Relaxed structures: Ti3PtSi4

The amount of Al in Ti3PtSi4 was varied, by putting it in place of one Si atom (site 2 of 4) in cells of 32, 16 and 8 atoms. In each cell the atoms and the lattice relaxed.

Al substituting for Si (site 2 of 4) in Ti3PtSi4 (Pm), 6.25% Al, relaxed in PBEsol (VASP):
32
Lattice="-4.8495 0 6.1677 5.1118 0 6.3634 -4.9807 7.4631 -0.0979" pbc="T T T"
Ti -1.731 3.743 2.015
Al 0.889 0 2.675
Si -4.185 3.738 2.704
Si -5.608 5.619 3.303
Si -0.627 1.844 3.401
Ti -3.011 1.86 4.249
Ti -3 5.557 4.227
Ti 1.981 1.906 4.325
Ti -5.561 3.762 5.04
Ti -0.58 3.702 5.138
Ti -0.595 0 5.16
Si 1.856 0 6.035
Si -3.113 3.72 5.986
Si -3.135 0 6.083
Si 1.867 3.743 6.084
Si -6.609 5.596 6.47
Si -1.684 5.587 6.548
Si -1.629 1.867 6.568
Si 3.296 1.876 6.646
Pt -4.345 1.918 7.114
Pt 0.635 5.545 7.212
Pt -4.232 5.603 7.173
Pt 0.749 1.86 7.271
Ti -1.429 0 8.241
Ti -1.6 3.72 8.28
Ti 3.333 0 8.365
Si -4.054 3.725 8.969
Si 0.946 0 9.117
Si -5.468 5.591 9.619
Si -0.488 1.872 9.717
Ti -2.88 5.604 10.515
Ti -0.446 0 11.438

Al substituting for Si (site 2 of 4) in Ti3PtSi4 (Pm), 12.5% Al, relaxed in PBEsol (VASP):
16
Lattice="-5.0237 3.7455 -0.1058 5.0237 3.7455 0.1058 -0.1425 -3.7455 -6.2229" pbc="T T T"
Si -1.949 -1.88 -5.926
Si -1.949 1.88 -5.926
Pt 0.418 -1.828 -5.266
Pt 0.418 1.828 -5.266
Ti -1.762 0 -4.252
Ti 3.094 0 -4.116
Al 0.737 3.745 -3.525
Si 0.664 0 -3.419
Si -0.76 1.886 -2.82
Si 4.264 1.86 -2.714
Ti -3.165 1.915 -2.021
Ti 1.859 1.831 -1.915
Ti -0.706 0 -1.094
Ti -0.757 3.745 -1.089
Si -3.291 3.745 -0.205
Si 1.744 3.745 -0.229

Al substituting for Si (site 2 of 4) in Ti3PtSi4 (Pm), 25% Al, relaxed in PBEsol (VASP):
8
Lattice="0 -3.765 0 -5.1247 0 -0.1615 -0.2224 0 -6.1517" pbc="T T T"
Si -2.108 -1.883 -5.86
Pt -4.834 -1.883 -5.406
Ti -1.871 0 -4.2
Al -4.403 0 -3.627
Si -0.776 -1.883 -2.8
Ti -3.235 -1.883 -2.021
Ti -0.783 0 -1.061
Si -3.379 0 -0.276
